Relaxed structures: WMo3Se8

One point defect at a time was put into WMo3Se8: Se vacancy (site 3 of 4); W-on-Mo antisite (site 1 of 2); Se-on-Mo antisite (site 2 of 2). The perfect cell has 36 atoms. Its lattice was held, and the atoms relaxed.

A neutral Se vacancy (site 3 of 4) in WMo3Se8 (P-6m2), 36-atom cell, relaxed in PBE+D3(BJ) (VASP):
{"group": "P31m", "cell": {"a": 5.679, "c": 25.483}, "sites": [["Mo", "1a", 0, 0, 0.5002], ["Mo", "2b", "1/3", "2/3", 0.5001], ["Mo", "3c", 0, 0.3312, 0.2496], ["Mo", "3c", 0, 0.3333, 0.75], ["Se", "1a", 0, 0, 0.3141], ["Se", "1a", 0, 0, 0.6842], ["Se", "1a", 0, 0, 0.8157], ["Se", "2b", "1/3", "2/3", 0.1838], ["Se", "2b", "1/3", "2/3", 0.3152], ["Se", "2b", "1/3", "2/3", 0.6842], ["Se", "2b", "1/3", "2/3", 0.8157], ["Se", "3c", 0, 0.3328, 0.0666], ["Se", "3c", 0, 0.3331, 0.4344], ["Se", "3c", 0, 0.3334, 0.5659], ["Se", "3c", 0, 0.3335, 0.9342], ["W", "1a", 0, 0, 0.0003], ["W", "2b", "1/3", "2/3", 0.0005]]}

A neutral W-on-Mo antisite (site 1 of 2) in WMo3Se8 (P-6m2), 36-atom cell, relaxed in PBE+D3(BJ) (VASP):
{"group": "P31m", "cell": {"a": 5.679, "c": 25.483}, "sites": [["Mo", "1a", 0, 0, 0.7497], ["Mo", "2b", "1/3", "2/3", 0.2503], ["Mo", "2b", "1/3", "2/3", 0.7497], ["Mo", "3c", 0, 0.6667, 0.5001], ["Se", "1a", 0, 0, 0.0661], ["Se", "1a", 0, 0, 0.4343], ["Se", "1a", 0, 0, 0.5658], ["Se", "1a", 0, 0, 0.9337], ["Se", "2b", "1/3", "2/3", 0.0661], ["Se", "2b", "1/3", "2/3", 0.4344], ["Se", "2b", "1/3", "2/3", 0.5658], ["Se", "2b", "1/3", "2/3", 0.9337], ["Se", "3c", 0, 0.6665, 0.1844], ["Se", "3c", 0, 0.6665, 0.3162], ["Se", "3c", 0, 0.6667, 0.8154], ["Se", "3c", 0, 0.6667, 0.6839], ["W", "1a", 0, 0, 0.2503], ["W", "3c", 0, 0.6667, 0.9999]]}

A neutral Se-on-Mo antisite (site 2 of 2) in WMo3Se8 (P-6m2), 36-atom cell, spin-polarized, relaxed in PBE+D3(BJ) (VASP):
{"group": "Amm2", "cell": {"a": 25.483, "b": 9.836, "c": 5.679}, "sites": [["Mo", "4c", 0.2493, 0, 0.6633], ["Mo", "4d", 0, 0.1603, 0.4926], ["Mo", "8f", 0.2493, 0.1666, 0.1632], ["Se", "2a", 0, 0, 0.1083], ["Se", "4c", 0.0674, 0, 0.6514], ["Se", "4c", 0.1835, 0, 0.9964], ["Se", "4c", 0.3151, 0, 0.9967], ["Se", "4c", 0.4338, 0, 0.6637], ["Se", "8f", 0.0685, 0.1845, 0.1683], ["Se", "8f", 0.1836, 0.1663, 0.4967], ["Se", "8f", 0.315, 0.1667, 0.4965], ["Se", "8f", 0.4338, 0.1667, 0.1637], ["W", "2b", 0.5, 0, 0.997], ["W", "4e", 0.5, 0.1667, 0.497]]}
